Relaxed structures: NiCuAl2

The amount of Ag in NiCuAl2 was varied, by putting it in place of one Cu atom in cells of 32 and 16 atoms. In each cell the atoms and the lattice relaxed.

Ag substituting for Cu in NiCuAl2 (P4/mmm), 12.5% Ag, relaxed in PBEsol (VASP):
{"group": "I4/mmm", "cell": {"a": 8.213, "c": 11.832}, "sites": [["Ag", "2a", 0, 0, 0], ["Al", "16n", 0, 0.2495, 0.3698], ["Al", "16n", 0, 0.2551, 0.1338], ["Cu", "2b", 0, 0, 0.5], ["Cu", "4c", 0, 0.5, 0], ["Cu", "8h", 0.2494, 0.2494, 0.5], ["Ni", "4d", 0, 0.5, 0.25], ["Ni", "4e", 0, 0, 0.2509], ["Ni", "8f", 0.25, 0.25, 0.25]]}

Ag substituting for Cu in NiCuAl2 (P4/mmm), 25% Ag, relaxed in PBEsol (VASP):
{"group": "I4/mmm", "cell": {"a": 5.806, "c": 12.004}, "sites": [["Ag", "2a", 0, 0, 0], ["Al", "16m", 0.2437, 0.2437, 0.3661], ["Cu", "2b", 0, 0, 0.5], ["Cu", "4c", 0, 0.5, 0], ["Ni", "4d", 0, 0.5, 0.25], ["Ni", "4e", 0, 0, 0.2454]]}
